CuAuSn (F-43m)

This crystal was built from CuInSn (F-43m) by replacing In by Au.

r2SCAN: meta-GGA DFT (VASP), gave the structure
PBEsol: plane-wave DFT (VASP), relaxed for itself
RPA@r2SCAN: random-phase approximation (VASP), at the r2SCAN geometry

Computing times, on virtual CPUs of a shared Intel Xeon server
Method | k-points | One run
r2SCAN (VASP) | 10×10×10 | not given
PBEsol (VASP) | 10×10×10 | not given
r2SCAN+D3(BJ) (GPAW) | 10×10×10 | 67 s on 2 CPUs
r2SCAN-L (VASP) | 10×10×10 | not given
HSE06 (VASP) | 10×10×10 | not given
RPA@r2SCAN (VASP) | n/a | not given
One run is the wall time to compute the 3-atom cell from scratch, at fixed geometry with those k-points, plus any analysis of its bands, orbitals and charges, which differs between methods. HSE06 (VASP) takes its exact exchange from every second k-point along each axis. The RPA's time for a cell covers about twenty starts of its program, on the primitive cell and several k-meshes, which count as one run.

The RPA's numerical error is about 5 meV per atom in a crystal with a clear gap and 15 in one without, or at times three times that, so it doesn't resolve smaller differences. The thermal expansion is from quasi-harmonic theory to first order, for the perfect crystal. Against 74 measured crystals, r2SCAN's mean coefficient was typically 10% off, and one time in ten 30% or more. PBEsol's was no worse, at 9% and 21%. The phonons were computed in supercells, with k-meshes of their own and a smearing of 0.3 eV. The learned potential's expansion is only a rough guide: typically 10% off PBEsol's, and at times a third or more. A metal's electrons add a small part, which the learned potential leaves out. The heat capacity is that of harmonic phonons and any free electrons at the static lattice, with the work of expansion. Against 65 measured crystals, the heat capacity in r2SCAN or PBEsol was typically 1.5% off, and one time in ten 5% or more.

The crystal is cubic, F-43m (No. 216), with a = 6.110 Å. Its sites are Cu 4a (0, 0, 0); Au 4c (1/4, 1/4, 1/4); Sn 4d (1/4, 1/4, 3/4).

At 0 K, r2SCAN finds no imaginary vibration at the zone centre.

Method | Formation energy (eV/atom) | Volume per atom (Å³) | Mean linear thermal expansion coefficient at 300 K (10⁻⁶/K) | Heat capacity at constant pressure at 300 K (J/(K·mol of atoms))
r2SCAN | −0.026 | 19.01 | 17.9 | 25.4
PBEsol | −0.065 | 18.63 | 16.2 | 25.3
RPA@r2SCAN | −0.029 | n/a | n/a | n/a

It has no band gap in r2SCAN. It has none in HSE06 either.